Ti2NbPt (Fm-3m)

Ti2NbPt was modelled from Ti2MoPt (Fm-3m) by replacing Mo by Nb.

Method
Our DFT code relaxed the cell in PBEsol, with our DFT code's soft PAW datasets, plane waves to 420 eV, Gaussian smearing of 0.1 eV. A copy was also relaxed with the machine-learned potential PET-OMat-S, r2SCAN (our DFT code) and PBE (VASP).

Computing times, on virtual CPUs of a shared Intel Xeon (Granite Rapids) server
Method | k-points | One run
PBEsol (our DFT code) | 11×11×11 | 14 s on 1 CPU
PBE (VASP) | 11×11×11 | not given
r2SCAN (our DFT code) | 11×11×11 | 15 s on 1 CPU
PET-OMat-S | n/a | under 1 s on 1 CPU
One run is the wall time to compute the 4-atom cell from scratch, at fixed geometry with those k-points, plus any analysis of its bands, orbitals and charges, which differs between methods.

The density of states is a broadened average over interpolated bands, and can be 20% or more from the value at the Fermi level itself. The Fermi velocity is from interpolated bands, which at times puts it 10 to 20% too low.

Structure
data_Ti2NbPt
_symmetry_space_group_name_H-M 'Fm-3m'
_symmetry_Int_Tables_number 225
_cell_length_a 6.283
_cell_length_b 6.283
_cell_length_c 6.283
_cell_angle_alpha 90
_cell_angle_beta 90
_cell_angle_gamma 90
loop_
_atom_site_label
_atom_site_fract_x
_atom_site_fract_y
_atom_site_fract_z
Ti1 0.25 0.25 0.25
Nb1 0 0 0.5
Pt1 0 0 0

Stability
At 0 K, PBEsol finds no imaginary vibration at the zone centre.

Properties
Property | PBEsol | PET-OMat-S | r2SCAN | PBE
Formation energy (eV/atom) | −0.566 | −0.549 | −0.577 | −0.532
Volume per atom (Å³) | 15.51 | 16.11 | 15.87 | 16.05
Bulk modulus (GPa) | 188 | 167 | 182 | 171
Density of states at E_F (states/eV per atom) | 0.98 | n/a | 1.02 | 1.04
Shear modulus (GPa) | 75 | 63 | 65 | 66
Debye temperature from elasticity (K) | 362 | 333 | 339 | 342
Highest phonon at Γ (cm⁻¹) | 252 | 241 | 245 | 240
Mean Fermi velocity (10⁵ m/s) | 2.8 | n/a | 2.8 | 2.7

It has no band gap in PBEsol, and the states at the Fermi level are mainly Nb d and Ti d.